Computed properties of Sr2MnZnO2S2 (Cm)

The starting structure is a calculated one from the Open Quantum Materials Database.

The geometry is from r2SCAN (our DFT code, 500 eV cutoff) under symmetry constraints. Values from the hybrid HSE06 (our DFT code) and PBEsol (our DFT code) follow a separate relaxation.

Computing times, on virtual CPUs of a shared AMD EPYC server
Method | k-points | One run
r2SCAN (our DFT code) | 7×4×3 | 1.8 min on 2 CPUs
PBEsol (our DFT code) | 7×4×3 | 2.4 min on 1 CPU
r2SCAN+rVV10 (our DFT code) | 7×4×3 | 70 s on 2 CPUs
HLE17 (VASP) | 7×4×3 | not given
HSE06 (our DFT code) | 3×2×1 | 81 s on 1 CPU
r2SCANh (our DFT code) | 4×3×2 | 81 s on 4 CPUs
PBEsol+DMFT (w2dynamics) | 10×10×4 | not given
One run is the wall time to compute the 16-atom cell from scratch, at fixed geometry with those k-points, plus any analysis of its bands, orbitals and charges, which differs between methods. Semilocal runs correct the energies, forces and stresses of HSE06 (our DFT code) and r2SCANh (our DFT code) for a coarse k-mesh, and a single run's time leaves them out. DMFT's k-points and times are for primitive cells, which can have fewer atoms, and one run covers its bands and all the iterations of its loop.

The relaxed crystal lies within 0.1 Å of the higher symmetry P3m1. In a test of crystals so near a higher symmetry, about one in twenty had stopped over 1 meV per atom short of its minimum. The formation energy's elemental references include antiferromagnetic fcc Mn and the S8 molecule. The HSE06 k-mesh is coarse, which can put its gap about 0.1 eV off. Bulk Sr2MnZnO2S2 was computed with one antiparallel order, which can lower its symmetry. At its relaxed geometry under PBEsol, the parallel order ends about 255 meV per magnetic atom higher, and no other order was tried.

{"space_group": "Cm (No. 8)", "abc_angstrom": [6.816, 3.94, 11.606], "angles": [90, 90.09, 90], "sites": [["O", "2a", 0.6673, 0, 0.9332], ["O", "2a", 0.6662, 0, 0.4366], ["S", "2a", 0.0002, 0, 0.6982], ["S", "2a", 0.3346, 0, 0.1944], ["Mn", "2a", 0.6642, 0, 0.2708], ["Zn", "2a", 0.6669, 0, 0.7713], ["Sr", "2a", 0.0009, 0, 0.0009], ["Sr", "2a", 0.333, 0, 0.505]]}

Band gap (eV): r2SCAN gives 2.16, HSE06 gives 3.19, PBEsol gives 1.20
Formation energy (eV/atom): r2SCAN gives −2.127, HSE06 gives −2.026, PBEsol gives −1.837
Volume per atom (Å³): r2SCAN gives 19.48, HSE06 gives 19.71, PBEsol gives 18.72
Bulk modulus (GPa): PBEsol gives 68
Harmonic-mean electron mass (m_e): r2SCAN gives 0.296, PBEsol gives 1.279
Harmonic-mean hole mass (m_e): PBEsol gives 5.35

Dynamical mean-field theory (PBEsol+DMFT in w2dynamics; U = 6.8 eV and J = 0.76 eV on Mn d; a static U of 8 eV on O p and 3 eV on S p) describes the paramagnet at 600 K. Such results depend on U and J, and a gap is typically 0.6 eV off. The paramagnet is an insulator, whose gap is set by a wide band with few states. It has a gap of about 2.4 eV and unscreened d moments of up to 4.8 μB.

At 0 K, r2SCAN finds no imaginary vibration at the zone centre.